Relaxed structures from a DFT study of interstitial As in SiO2 (P3221)

They can include metastable forms and reference structures, such as a clean host or a free molecule. Learned potentials proposed many of the starting structures, and made any amorphous part.

A periodic cell (AsO48Si24, charge +1), relaxed in r2SCAN:
73
Lattice="-4.9196 -8.521 0 -9.8392 0 0 0 0 -10.8317" pbc="T T T"
Si -3.745 -6.288 -10.785
Si -1.248 -1.775 -10.772
O -7.182 -5.72 -10.316
O -4.754 -1.822 -10.112
O -12.209 -6.188 -9.983
O -9.657 -1.565 -10.034
O -9.635 -6.495 -9.833
O -7.226 -2.603 -9.847
O -2.258 -2.443 -9.699
O -4.9 -6.705 -9.618
Si -8.598 -2.323 -9.074
Si -10.989 -6.554 -8.981
Si -6.443 -6.325 -9.045
Si -3.698 -2.281 -8.987
O -7.185 -7.629 -8.484
O -9.196 -3.671 -8.444
O -11.048 -8.039 -8.322
O -4.123 -3.691 -8.3
As -14.08 -7.624 -7.923
O -6.214 -5.214 -7.889
O -8.301 -1.275 -7.852
O -10.985 -5.457 -7.791
O -3.632 -1.196 -7.805
Si -7.076 -0.305 -7.267
Si -7.758 -8.464 -7.204
Si -4.925 -4.526 -7.196
Si -10.059 -4.267 -7.205
O -3.946 -5.802 -6.734
O -10.983 -3.11 -6.557
O -6.126 -1.423 -6.614
O -8.705 -7.467 -6.363
O -1.686 -0.532 -6.226
O -9.038 -4.858 -6.098
O -12.652 -7.987 -5.98
O -5.294 -3.763 -5.847
Si -1.165 -1.881 -5.493
Si -13.217 -6.582 -5.37
Si -8.595 -6.215 -5.339
Si -5.825 -2.312 -5.326
O -9.511 -1.606 -4.947
O -7.074 -6.073 -4.82
O -12.021 -5.775 -4.689
O -4.639 -1.617 -4.502
O -4.594 -6.828 -4.37
O -7.11 -2.524 -4.389
O -2.109 -2.275 -4.242
O -9.564 -6.497 -4.08
Si -8.548 -2.152 -3.769
Si -6.023 -6.506 -3.676
Si -11.037 -6.275 -3.48
Si -3.512 -2.131 -3.465
O -9.205 -3.478 -3.123
O -6.527 -7.831 -2.909
O -11.595 -7.658 -2.873
O -3.916 -3.571 -2.85
O -5.866 -5.318 -2.602
O -8.421 -1.054 -2.589
O -11.065 -5.149 -2.33
O -3.466 -1.043 -2.278
Si -10.079 -3.958 -1.86
Si -12.498 -8.459 -1.803
Si -4.992 -4.211 -1.833
Si -7.522 -8.322 -1.732
O -8.495 -7.108 -1.286
O -5.975 -3.065 -1.277
O -10.931 -2.75 -1.219
O -13.532 -7.437 -1.072
O -9.101 -4.554 -0.723
O -6.645 -0.6 -0.661
O -4.211 -4.891 -0.575
O -1.755 -0.322 -0.444
Si -8.637 -5.977 -0.143
Si -6.143 -2.016 -0.064

A periodic cell (AsO48Si24, atomic moments summing to 0.6 μB), relaxed in r2SCAN:
73
Lattice="-4.9196 -8.521 0 -9.8392 0 0 0 0 -10.8317" pbc="T T T"
Si -3.516 -6.034 -10.804
O -2.114 -1.112 -10.651
Si -1.496 -2.59 -10.439
O -7.017 -5.96 -10.2
O -11.857 -5.946 -10.225
O -4.773 -1.702 -10.197
O -7.258 -2.572 -9.901
O -9.444 -6.82 -9.731
O -9.903 -2.433 -9.74
O -4.5 -6.428 -9.576
O -2.622 -3.213 -9.468
Si -10.886 -6.54 -9.07
Si -6.02 -6.418 -9.002
Si -3.872 -2.28 -8.986
Si -8.525 -2.482 -8.931
O -11.465 -7.916 -8.458
O -6.45 -7.872 -8.456
O -4.793 -3.315 -8.204
O -8.644 -3.835 -8.065
O -8.409 -1.186 -7.973
O -3.453 -1.085 -7.989
O -10.777 -5.429 -7.907
O -6.122 -5.444 -7.718
Si -7.432 -8.486 -7.328
Si -7.471 -0.058 -7.305
Si -9.889 -4.322 -7.148
Si -5.264 -4.271 -7.027
O -8.329 -7.316 -6.654
O -10.827 -3.085 -6.712
O -13.313 -7.434 -6.641
O -3.999 -4.883 -6.217
O -6.531 -0.715 -6.167
O -1.603 -0.609 -6.162
O -6.163 -3.357 -6.061
O -9.23 -4.94 -5.828
Si -13.326 -6.255 -5.535
Si -10.929 -1.989 -5.527
Si -8.453 -6.283 -5.415
Si -6.075 -1.966 -5.256
O -11.849 -6.071 -4.908
O -7 -5.8 -4.89
O -9.478 -1.756 -4.859
O -4.57 -1.663 -4.754
O -4.52 -6.659 -4.357
O -2.102 -2.508 -4.381
O -9.39 -6.933 -4.259
O -7.046 -2.177 -3.985
Si -5.994 -6.389 -3.774
Si -10.858 -6.531 -3.709
Si -3.511 -2.21 -3.657
Si -8.587 -2.042 -3.547
O -6.703 -7.776 -3.379
O -11.463 -7.837 -2.99
O -4.074 -3.594 -3.045
O -9.101 -3.349 -2.772
O -10.775 -5.351 -2.62
O -5.886 -5.402 -2.492
O -3.32 -1.133 -2.469
O -8.659 -0.775 -2.539
Si -7.389 -8.348 -2.025
Si -5.014 -4.182 -1.873
Si -12.471 -8.34 -1.849
Si -10.002 -4.229 -1.773
O -8.39 -7.302 -1.278
O -5.997 -3.041 -1.303
O -13.306 -7.121 -1.185
O -11.131 -3.353 -1.016
O -9.033 -4.869 -0.653
O -4.08 -4.691 -0.655
O -6.723 -0.582 -0.703
As -0.74 -0.13 -0.557
Si -8.458 -6.25 -0.05
Si -6.175 -1.976 -0.101

A periodic cell (AsO48Si24, atomic moments summing to 0.6 μB), relaxed in r2SCAN:
73
Lattice="-4.9196 -8.521 0 -9.8392 0 0 0 0 -10.8317" pbc="T T T"
Si -8.555 -6.259 -10.753
Si -3.498 -6.003 -10.714
Si -6.134 -2.027 -10.732
O -7.035 -6.189 -10.219
O -9.763 -1.468 -10.162
O -11.916 -5.709 -10.041
O -4.729 -1.9 -9.957
O -2.207 -2.689 -9.945
O -4.517 -6.744 -9.689
O -7.316 -2.298 -9.677
O -9.507 -6.633 -9.503
Si -5.993 -6.587 -9.049
Si -3.515 -2.44 -9.046
Si -8.757 -2.025 -9.031
Si -10.988 -6.378 -8.912
O -11.583 -7.791 -8.413
O -3.838 -3.889 -8.397
O -9.381 -3.372 -8.414
O -6.442 -7.958 -8.339
O -5.949 -5.418 -7.937
O -3.229 -1.359 -7.872
O -8.621 -0.94 -7.849
O -10.973 -5.346 -7.671
Si -4.982 -4.289 -7.327
Si -12.513 -8.388 -7.236
Si -9.9 -4.248 -7.171
Si -2.376 -0.174 -7.184
O -5.8 -2.921 -7.093
O -8.653 -5.066 -6.586
O -13.366 -7.218 -6.544
O -8.259 -7.652 -6.42
O -1.376 -0.791 -6.073
O -6.656 -0.591 -6.137
O -10.6 -3.353 -6.034
O -4.319 -4.805 -5.945
Si -6.187 -2.092 -5.77
Si -8.424 -6.284 -5.571
Si -3.743 -6.186 -5.326
O -7.444 -2.939 -5.179
Si -10.924 -2.06 -5.128
O -4.887 -1.954 -4.836
O -7.113 -5.885 -4.727
O -9.665 -6.451 -4.572
O -12.213 -5.9 -4.548
O -4.794 -6.828 -4.281
O -2.361 -2.398 -4.202
O -9.616 -1.743 -4.205
Si -8.269 -2.59 -3.841
Si -6.206 -6.517 -3.559
Si -10.972 -6.385 -3.646
Si -3.868 -2.266 -3.637
O -11.176 -7.858 -3.052
O -6.982 -7.85 -3.063
O -8.728 -3.875 -2.989
O -7.155 -1.774 -3.018
O -4.312 -3.626 -2.895
O -3.921 -1.07 -2.543
O -10.801 -5.328 -2.441
O -6.003 -5.507 -2.305
Si -7.084 -0.397 -2.175
Si -7.86 -8.505 -1.868
As -14.135 -8.25 -1.788
Si -9.787 -4.253 -1.819
Si -5.164 -4.268 -1.682
O -10.61 -2.945 -1.35
O -8.692 -7.358 -1.102
O -13.024 -6.95 -1.136
O -6.169 -3.252 -0.952
O -2.012 -0.705 -0.768
O -6.359 -0.667 -0.745
O -8.997 -4.834 -0.537
O -4.155 -4.669 -0.487
Si -1.223 -1.962 -0.15

A periodic cell (AsO48Si24, charge -1), relaxed in r2SCAN:
73
Lattice="-4.9196 -8.521 0 -9.8392 0 0 0 0 -10.8317" pbc="T T T"
Si -1.322 -2.133 -10.715
O -6.918 -6.038 -10.293
O -11.783 -5.914 -10.316
O -4.836 -1.651 -10.139
O -7.271 -2.648 -9.983
O -9.816 -1.982 -9.831
O -9.432 -6.695 -9.705
O -4.414 -6.032 -9.685
O -2.458 -2.588 -9.677
As -14.167 -8.071 -9.431
Si -10.907 -6.542 -9.09
Si -6.071 -6.694 -9.024
Si -8.533 -2.545 -9.004
Si -3.885 -2.277 -8.991
O -11.399 -7.945 -8.483
O -7.222 -7.799 -8.521
O -8.906 -3.991 -8.417
O -4.49 -3.642 -8.424
O -6.078 -5.621 -7.75
O -10.922 -5.499 -7.84
O -8.247 -1.573 -7.763
O -3.751 -1.268 -7.742
Si -7.637 -0.041 -7.46
Si -9.915 -4.414 -7.217
Si -5.205 -4.388 -7.184
Si -2.82 -0.046 -7.243
O -10.762 -3.145 -6.697
O -13.318 -7.466 -6.507
O -6.112 -3.292 -6.41
O -8.576 -7.552 -6.323
O -6.591 -0.628 -6.268
O -1.603 -0.641 -6.343
O -4.075 -4.923 -6.146
O -9.04 -4.98 -5.988
Si -10.953 -1.978 -5.598
Si -6.149 -1.944 -5.498
Si -13.373 -6.277 -5.449
Si -8.496 -6.329 -5.295
O -4.671 -1.636 -4.893
O -11.913 -5.966 -4.806
O -9.582 -1.674 -4.82
O -7.013 -6.078 -4.714
O -2.201 -2.452 -4.506
O -4.52 -6.716 -4.233
O -7.122 -2.296 -4.233
O -9.459 -6.717 -4.068
Si -3.626 -2.181 -3.811
Si -10.975 -6.477 -3.593
Si -5.964 -6.514 -3.56
Si -8.595 -2.102 -3.619
O -4.169 -3.58 -3.232
O -11.528 -7.867 -3.005
O -6.444 -7.896 -2.873
O -9.105 -3.482 -2.944
O -3.462 -1.122 -2.596
O -8.612 -0.945 -2.477
O -5.899 -5.36 -2.424
O -10.926 -5.349 -2.44
Si -4.98 -4.118 -1.949
Si -12.539 -8.357 -1.842
Si -9.943 -4.249 -1.793
Si -2.552 -0.041 -1.814
O -5.92 -2.953 -1.351
O -13.323 -7.042 -1.308
O -8.417 -7.433 -1.168
O -10.914 -3.227 -1.025
O -3.871 -4.534 -0.85
O -8.907 -4.902 -0.748
O -6.737 -0.535 -0.685
O -1.734 -0.769 -0.628
Si -3.427 -5.908 -0.129
Si -6.191 -1.942 -0.12
Si -8.401 -6.268 -0.034

A periodic cell (AsO48Si24, charge -1), relaxed in r2SCAN:
73
Lattice="-4.9196 -8.521 0 -9.8392 0 0 0 0 -10.8317" pbc="T T T"
Si -3.556 -5.999 -10.771
O -2.219 -1.098 -10.499
Si -1.6 -2.572 -10.41
O -11.855 -5.942 -10.282
O -7.08 -5.854 -10.128
O -4.941 -1.671 -10.141
O -7.445 -2.6 -10.027
O -9.46 -6.885 -9.846
O -4.445 -6.316 -9.461
O -2.788 -3.269 -9.534
O -10.088 -2.638 -9.536
Si -10.86 -6.531 -9.141
Si -6.029 -6.526 -9.073
Si -3.984 -2.305 -8.998
Si -8.615 -2.487 -8.947
O -11.458 -7.867 -8.463
O -6.503 -7.925 -8.406
O -4.946 -3.32 -8.218
O -8.45 -1.112 -8.114
O -10.658 -5.405 -8.007
O -8.537 -3.738 -7.926
O -3.513 -1.172 -7.947
O -6.125 -5.566 -7.709
Si -7.417 -0.135 -7.359
Si -2.568 -0.038 -7.315
Si -5.22 -4.403 -7.084
Si -9.831 -4.329 -7.148
O -10.847 -3.161 -6.686
O -8.421 -7.413 -6.644
O -13.205 -7.616 -6.494
O -3.833 -5.016 -6.48
O -6.438 -0.984 -6.391
O -1.656 -0.674 -6.142
O -5.924 -3.566 -5.892
O -9.216 -5.007 -5.834
Si -13.244 -6.285 -5.586
Si -10.945 -2.048 -5.522
Si -8.467 -6.365 -5.418
Si -5.981 -2.075 -5.289
O -11.785 -6.061 -4.936
O -7.004 -5.943 -4.909
O -9.473 -1.825 -4.904
O -4.539 -1.611 -4.705
O -4.472 -6.504 -4.402
O -2.092 -2.547 -4.351
O -9.388 -6.96 -4.226
O -7.031 -2.164 -4.07
Si -5.948 -6.383 -3.776
Si -10.819 -6.434 -3.689
Si -3.466 -2.149 -3.601
Si -8.554 -1.964 -3.589
O -6.472 -7.805 -3.277
O -4.055 -3.525 -2.997
O -11.437 -7.626 -2.826
O -10.692 -5.14 -2.757
O -8.61 -0.592 -2.757
O -5.915 -5.31 -2.562
O -9.021 -3.17 -2.643
O -3.194 -1.08 -2.437
Si -7.181 -8.354 -1.906
Si -5.034 -4.141 -1.881
Si -12.534 -8.253 -1.842
Si -9.977 -4.112 -1.754
O -8.266 -7.249 -1.342
O -6.025 -3.005 -1.324
O -13.422 -7.105 -1.137
O -11.157 -3.321 -0.99
O -9.06 -4.868 -0.669
O -4.138 -4.682 -0.654
O -6.827 -0.576 -0.729
As -0.705 -0.091 -0.313
Si -8.43 -6.242 -0.096
Si -6.293 -1.966 -0.123

A periodic cell (AsO108Si54, charge -3), relaxed in r2SCAN:
163
Lattice="7.3794 -4.2605 -10.8317 0 8.521 -10.8317 7.3794 4.2605 10.8317" pbc="T T T"
O 8.634 5.235 -17.475
O 5.741 3.726 -16.83
Si 6.238 2.331 -16.209
O 10.18 6.531 -15.852
O 7.686 2.597 -15.555
O 7.708 6.002 -15.113
Si 11.105 6.378 -14.522
Si 8.702 2.105 -14.408
Si 6.267 6.242 -14.434
O 8.181 0.714 -13.792
O 5.748 4.85 -13.792
O 10.649 4.996 -13.787
O 8.791 3.217 -13.245
O 6.365 7.324 -13.236
Si 7.284 0.084 -12.6
Si 4.754 4.308 -12.634
Si 9.778 4.34 -12.611
O 3.862 5.512 -12.061
O 6.274 1.223 -12.033
O 8.841 5.428 -11.887
O 12.114 6.977 -11.747
O 10.712 3.618 -11.511
O 8.272 -0.281 -11.375
O 5.631 3.678 -11.423
O 8.173 7.907 -11.377
O 2.973 7.898 -11.273
Si 6.219 2.298 -10.824
Si 3.682 6.54 -10.812
Si 8.696 6.53 -10.719
O 7.677 2.572 -10.192
O 5.155 6.816 -10.168
O 10.049 6.788 -9.926
O 10.121 1.774 -9.699
O 7.591 5.992 -9.666
O 5.276 1.738 -9.633
O 2.859 5.79 -9.636
O 12.655 5.995 -9.567
O 8.046 -2.107 -9.507
Si 6.438 -2.456 -9.287
Si 3.797 1.946 -9.026
Si 8.668 2.014 -9.034
Si 1.37 6.031 -9.024
Si 6.154 6.29 -9.012
Si 11.221 6.259 -8.948
O 8.093 0.665 -8.389
O 13.207 9.066 -8.413
O 8.166 9.175 -8.36
O 3.25 9.324 -8.413
O 10.708 4.843 -8.329
O 5.666 4.918 -8.308
O 1.432 7.418 -8.167
O 6.31 -1.305 -7.994
O 3.811 3.101 -7.902
O 8.787 3.121 -7.858
O 1.138 4.836 -7.946
O 6.266 7.435 -7.87
O 11.287 7.362 -7.753
Si 2.298 8.512 -7.385
Si 7.169 -0.15 -7.322
Si 4.758 4.188 -7.188
Si 9.711 4.272 -7.215
Si 7.208 8.565 -7.21
Si 12.244 8.558 -7.243
O 8.763 5.449 -6.651
O 6.203 0.923 -6.561
O 6.283 9.711 -6.555
O 11.305 9.733 -6.643
O 11.399 1.279 -6.529
O 13.727 5.46 -6.522
O 3.845 5.28 -6.447
O 3.258 7.822 -6.263
O 8.177 -0.729 -6.178
O 5.676 3.446 -6.087
O 8.134 7.913 -6.054
O 3.225 -0.618 -5.993
O 10.575 3.701 -5.976
O 0.633 3.568 -5.794
Si 8.668 -2.119 -5.531
Si 3.808 -2.01 -5.416
Si 6.122 2.045 -5.402
Si 3.77 6.537 -5.445
Si 8.674 6.521 -5.448
Si 1.248 2.176 -5.274
Si 11.196 2.353 -5.338
O 7.585 2.312 -4.761
O 10.11 6.748 -4.755
O 5.227 6.809 -4.796
O 5.249 -1.748 -4.738
O 2.69 2.425 -4.614
O 12.606 2.72 -4.647
O 10.121 1.757 -4.297
O 7.654 5.931 -4.346
O 10.2 10.159 -4.297
O 5.104 1.568 -4.238
O 12.593 6.078 -4.234
O 2.773 6.152 -4.236
O 5.247 10.373 -4.221
Si 6.221 6.209 -3.66
Si 8.673 1.932 -3.633
Si 11.13 6.284 -3.59
Si 8.754 10.437 -3.615
Si 3.678 1.81 -3.467
Si 13.557 1.996 -3.521
O 12.809 0.674 -3.09
O 5.647 4.821 -3.073
O 8.184 9.014 -3.093
O 10.939 -0.809 -2.856
O 8.199 0.569 -2.909
O 10.634 4.898 -2.931
O 3.067 0.48 -2.833
O 8.744 3.106 -2.525
O 3.931 3.004 -2.389
O 13.826 3.104 -2.357
O 6.381 7.233 -2.441
O 11.191 7.422 -2.444
O 8.807 11.48 -2.428
Si 7.302 8.44 -1.856
Si 12.113 -0.146 -1.781
Si 4.82 4.204 -1.825
Si 9.705 4.184 -1.81
Si 7.268 -0.036 -1.746
Si 1.916 0.045 -1.562
O 1.838 1.68 -1.166
O 6.335 9.483 -1.195
O 6.321 1.113 -1.113
O 8.735 5.265 -1.119
O 3.913 5.359 -1.146
O 11.171 1.009 -1.045
O 8.353 7.81 -0.795
O 10.646 3.543 -0.681
O 5.843 3.654 -0.693
As 14.319 0.089 -0.496
Si 6.171 10.73 -0.086
Si 11.222 2.191 0.022
Si 6.317 2.28 0.007
Si 3.801 6.499 -0.001
Si 8.753 6.466 -0.044
Si 1.571 2.637 0.078
O 7.798 2.495 0.612
O 12.678 2.542 0.599
O 10.227 6.643 0.581
O 3.025 2.935 0.74
O 5.233 6.743 0.696
O 7.648 10.223 0.705
O 5.344 1.866 1.233
O 7.742 6.108 1.161
O 10.238 1.805 1.269
Si 8.754 2.015 1.832
Si 6.3 6.343 1.831
Si 3.887 2.177 1.872
O 10.641 4.856 2.495
O 5.854 4.95 2.513
O 8.741 3.144 2.995
O 6.386 7.486 2.964
O 4 3.198 3.113
Si 9.691 4.266 3.663
Si 4.934 4.36 3.704
Si 7.308 8.537 3.773
O 8.766 5.427 4.292
O 5.87 3.735 4.846
Si 6.283 2.302 5.468
O 7.778 2.449 6.034
O 7.602 5.848 6.648

A periodic cell (AsO108Si54, charge -1), relaxed in r2SCAN:
163
Lattice="7.3794 -4.2605 -10.8317 0 8.521 -10.8317 7.3794 4.2605 10.8317" pbc="T T T"
O 8.736 5.377 -17.425
O 5.702 3.637 -16.898
Si 6.254 2.275 -16.254
O 7.704 2.556 -15.604
O 7.655 6.029 -15.12
Si 8.699 2.031 -14.446
Si 6.214 6.273 -14.446
Si 11.106 6.311 -14.431
O 8.149 0.652 -13.823
O 10.606 4.907 -13.802
O 5.734 4.9 -13.75
O 8.766 3.127 -13.265
O 6.31 7.433 -13.327
O 11.091 7.44 -13.288
Si 7.179 0.024 -12.692
Si 4.732 4.277 -12.649
Si 9.683 4.293 -12.631
O 6.226 1.161 -12.051
O 3.798 5.432 -12.018
O 8.715 5.426 -12.015
O 8.105 -0.565 -11.51
O 5.605 3.628 -11.456
O 10.608 3.685 -11.454
O 8.158 7.941 -11.499
O 3.136 7.875 -11.332
Si 6.17 2.244 -10.853
Si 8.684 6.557 -10.856
Si 8.706 -1.903 -10.841
Si 11.127 2.321 -10.775
Si 3.724 6.483 -10.79
O 12.724 7.595 -10.459
Si 13.415 6.154 -10.435
O 7.643 2.484 -10.242
O 5.191 6.764 -10.186
O 10.141 6.76 -10.221
O 5.202 1.724 -9.667
O 7.66 6.076 -9.698
O 7.748 -2.34 -9.608
O 10.107 1.873 -9.599
O 2.779 5.892 -9.627
O 12.393 5.403 -9.402
Si 6.227 -2.223 -9.053
Si 3.756 1.987 -8.998
Si 8.605 2.006 -9.033
Si 11.033 6.179 -8.997
Si 6.213 6.279 -9.036
Si 1.381 6.05 -8.839
O 8.131 0.586 -8.441
O 5.708 4.881 -8.41
O 10.131 5.009 -8.367
O 8.13 9.14 -8.364
O 3.212 9.18 -8.417
O 13.163 9.2 -8.32
O 1.131 4.695 -8.006
O 6.212 -1.088 -7.884
O 1.442 7.328 -7.852
O 11.269 7.346 -7.901
O 6.264 7.381 -7.852
O 3.863 3.11 -7.839
O 8.51 3.069 -7.816
Si 7.198 0.007 -7.253
Si 12.174 8.51 -7.261
Si 4.783 4.282 -7.23
Si 9.396 4.256 -7.18
Si 2.324 8.524 -7.238
Si 7.203 8.519 -7.197
O 6.315 1.19 -6.591
O 11.233 1.181 -6.565
O 3.859 5.437 -6.588
O 13.759 5.404 -6.568
O 11.191 9.62 -6.611
O 6.271 9.652 -6.533
O 8.453 5.301 -6.401
O 10.497 3.68 -6.16
O 8.142 -0.629 -6.104
O 5.723 3.695 -6.059
O 3.295 7.945 -6.074
O 3.18 -0.679 -6.017
O 8.15 7.885 -6.048
O 0.693 3.558 -5.78
Si 11.139 2.375 -5.481
Si 3.711 -2.082 -5.416
Si 8.667 -2.005 -5.449
Si 6.264 2.315 -5.434
Si 8.626 6.512 -5.35
Si 3.794 6.557 -5.422
Si 1.253 2.136 -5.282
O 12.623 2.818 -4.984
O 5.156 -1.814 -4.752
O 10.122 -1.763 -4.808
O 7.719 2.562 -4.798
O 10.149 6.669 -4.841
O 5.254 6.778 -4.771
O 2.705 2.318 -4.622
O 5.274 1.838 -4.256
O 10.174 1.901 -4.274
O 12.629 6.032 -4.256
O 2.782 6.059 -4.261
O 10.073 10.133 -4.289
O 5.196 10.332 -4.225
O 7.712 6.152 -4.075
Si 13.457 2.121 -3.771
Si 8.715 2.067 -3.623
Si 11.156 6.254 -3.641
Si 8.673 10.563 -3.592
Si 3.849 1.992 -3.533
Si 6.205 6.327 -3.542
O 12.54 0.859 -3.426
O 8.186 0.674 -3.002
O 5.685 4.941 -2.915
O 10.664 4.887 -2.943
O 3.57 0.597 -2.791
O 8.04 9.306 -2.813
O 13.625 3.166 -2.548
O 11.181 7.426 -2.524
O 3.845 3.181 -2.44
O 8.742 3.171 -2.446
O 6.21 7.445 -2.393
Si 12.06 0.172 -2.017
Si 7.246 0.05 -1.841
Si 2.442 0.06 -1.769
Si 4.755 4.314 -1.755
Si 9.699 4.289 -1.788
Si 7.128 8.576 -1.697
O 6.306 1.193 -1.192
O 11.033 1.196 -1.227
O 1.608 1.329 -1.232
O 8.769 5.457 -1.186
O 3.808 5.435 -1.088
O 6.077 9.52 -0.953
As 13.934 -0.096 -0.884
O 5.702 3.683 -0.61
O 10.583 3.678 -0.585
O 8.144 7.921 -0.615
Si 11.104 2.25 -0.011
Si 6.219 2.283 0
Si 8.681 6.539 0.005
O 12.554 2.512 0.648
O 7.674 2.501 0.651
O 2.777 2.64 0.657
O 5.21 6.784 0.7
O 10.131 6.766 0.676
O 7.532 10.464 0.994
O 7.675 5.992 1.144
O 5.204 1.773 1.151
O 10.126 1.754 1.187
Si 8.671 1.992 1.817
Si 3.75 2.051 1.801
Si 6.244 6.268 1.829
O 5.706 4.887 2.458
O 10.605 4.881 2.502
O 3.837 3.135 2.995
O 8.719 3.118 2.977
O 6.403 7.361 3.005
Si 9.661 4.24 3.645
Si 4.772 4.283 3.629
Si 7.312 8.443 3.776
O 8.729 5.385 4.295
O 5.721 3.652 4.764
Si 6.208 2.277 5.442
O 7.672 2.518 6.065
O 7.549 5.861 6.621
O 8.949 3.271 8.229

A periodic cell (AsO108Si54, charge +1), relaxed in r2SCAN:
163
Lattice="7.3794 -4.2605 -10.8317 0 8.521 -10.8317 7.3794 4.2605 10.8317" pbc="T T T"
O 8.711 5.403 -17.466
O 5.777 3.7 -17.026
Si 6.245 2.325 -16.321
O 7.694 2.595 -15.671
O 7.703 6.016 -15.096
Si 8.67 2.043 -14.509
Si 11.141 6.234 -14.454
Si 6.243 6.251 -14.453
O 8.085 0.654 -13.934
O 5.717 4.863 -13.822
O 10.631 4.851 -13.807
O 8.75 3.102 -13.292
O 6.286 7.368 -13.285
O 11.138 7.371 -13.286
Si 7.23 0.059 -12.711
Si 4.775 4.265 -12.652
Si 9.68 4.249 -12.644
O 6.291 1.169 -12.029
O 3.85 5.436 -12.032
O 8.736 5.402 -12.027
O 8.299 -0.445 -11.585
O 13.109 7.531 -11.574
O 10.6 3.649 -11.458
O 5.692 3.657 -11.465
O 8.167 7.907 -11.492
O 3.244 7.91 -11.408
Si 8.678 6.516 -10.858
Si 8.833 -1.723 -10.816
Si 6.224 2.269 -10.841
Si 11.153 2.277 -10.817
Si 3.798 6.505 -10.822
O 7.684 2.5 -10.195
O 10.149 6.739 -10.23
O 5.258 6.764 -10.203
O 5.231 1.729 -9.685
O 10.144 1.755 -9.663
O 12.532 5.818 -9.676
O 2.819 5.967 -9.658
O 7.704 6.02 -9.67
O 7.771 -2.137 -9.608
Si 6.222 -2.022 -8.988
Si 3.774 1.975 -9.039
Si 8.683 2 -9.026
Si 1.353 6.095 -9.008
Si 11.11 6.226 -9.043
Si 6.247 6.264 -9.026
O 3.166 9.186 -8.483
O 13.142 9.264 -8.518
O 8.147 0.616 -8.383
O 5.713 4.882 -8.391
O 10.589 4.877 -8.358
O 8.186 9.142 -8.352
O 1.013 4.776 -8.155
O 1.306 7.399 -8.034
O 11.302 7.435 -7.99
O 3.87 3.073 -7.864
O 6.294 7.395 -7.871
O 8.748 3.088 -7.835
O 6.262 -1.07 -7.716
Si 2.245 8.519 -7.325
Si 12.206 8.59 -7.33
Si 9.678 4.237 -7.196
Si 4.761 4.258 -7.241
Si 7.222 8.533 -7.205
Si 7.255 0.071 -7.146
O 11.234 1.158 -6.577
O 3.769 5.379 -6.647
O 8.752 5.414 -6.619
O 13.705 5.433 -6.621
O 6.301 9.693 -6.561
O 11.265 9.705 -6.64
O 6.31 1.212 -6.536
O 3.2 7.879 -6.186
O 3.255 -0.598 -6.064
O 8.21 -0.588 -6.028
O 10.625 3.641 -6.025
O 5.69 3.705 -6.035
O 8.117 7.894 -6.018
O 0.659 3.592 -5.872
Si 3.734 6.516 -5.501
Si 3.788 -1.984 -5.438
Si 8.695 -2.016 -5.442
Si 6.233 2.338 -5.383
Si 11.161 2.254 -5.393
Si 8.666 6.498 -5.432
Si 1.288 2.216 -5.333
O 5.212 6.698 -4.878
O 5.245 -1.767 -4.791
O 10.169 -1.821 -4.821
O 7.714 2.545 -4.788
O 10.11 6.77 -4.773
O 2.755 2.494 -4.723
O 12.62 2.456 -4.725
O 7.667 5.874 -4.332
O 2.751 6.053 -4.306
O 12.597 6.113 -4.333
O 10.159 10.316 -4.256
O 10.159 1.73 -4.237
O 5.247 1.838 -4.201
O 5.249 10.314 -4.216
Si 6.203 6.139 -3.727
Si 13.618 1.948 -3.561
Si 3.781 2.034 -3.569
Si 8.688 1.99 -3.628
Si 11.149 6.281 -3.64
Si 8.707 10.556 -3.593
O 8.139 0.614 -2.998
O 5.643 4.791 -3.045
O 10.661 4.875 -3.008
O 8.172 9.177 -2.954
O 3.282 0.64 -2.916
O 13.077 0.567 -2.904
O 6.354 7.247 -2.576
O 8.757 3.109 -2.472
O 11.215 7.379 -2.455
O 3.783 3.112 -2.366
O 13.72 3.083 -2.409
O 8.76 11.699 -2.412
Si 9.718 4.238 -1.856
Si 7.246 8.383 -1.9
Si 12.128 -0.087 -1.777
Si 2.372 0.016 -1.762
Si 7.221 -0.002 -1.819
Si 4.772 4.256 -1.792
O 6.133 9.355 -1.252
O 6.295 1.146 -1.167
O 3.875 5.429 -1.157
O 8.787 5.353 -1.172
O 1.448 1.234 -1.053
O 11.341 1.017 -0.93
O 10.655 3.571 -0.73
O 8.188 7.827 -0.72
O 5.735 3.648 -0.643
As 14.464 0.371 -0.058
Si 6.263 2.264 0
Si 8.711 6.477 -0.02
Si 6.183 10.349 -0.016
Si 11.181 2.29 0.065
O 7.726 2.485 0.636
O 2.903 2.681 0.64
O 10.161 6.754 0.626
O 7.651 10.395 0.614
O 12.577 2.775 0.735
O 5.227 6.792 0.667
O 7.694 6.008 1.144
O 5.274 1.758 1.182
O 10.181 1.818 1.239
Si 3.828 2.033 1.824
Si 8.695 2.011 1.84
Si 6.248 6.266 1.807
O 5.717 4.885 2.449
O 10.593 4.862 2.424
O 3.888 3.094 3.032
O 8.716 3.13 3.006
O 6.345 7.387 2.967
Si 4.806 4.277 3.636
Si 9.676 4.273 3.618
Si 7.267 8.487 3.697
O 8.76 5.424 4.28
O 5.741 3.685 4.811
Si 6.246 2.289 5.439
O 7.701 2.539 6.087
O 7.706 5.899 6.672
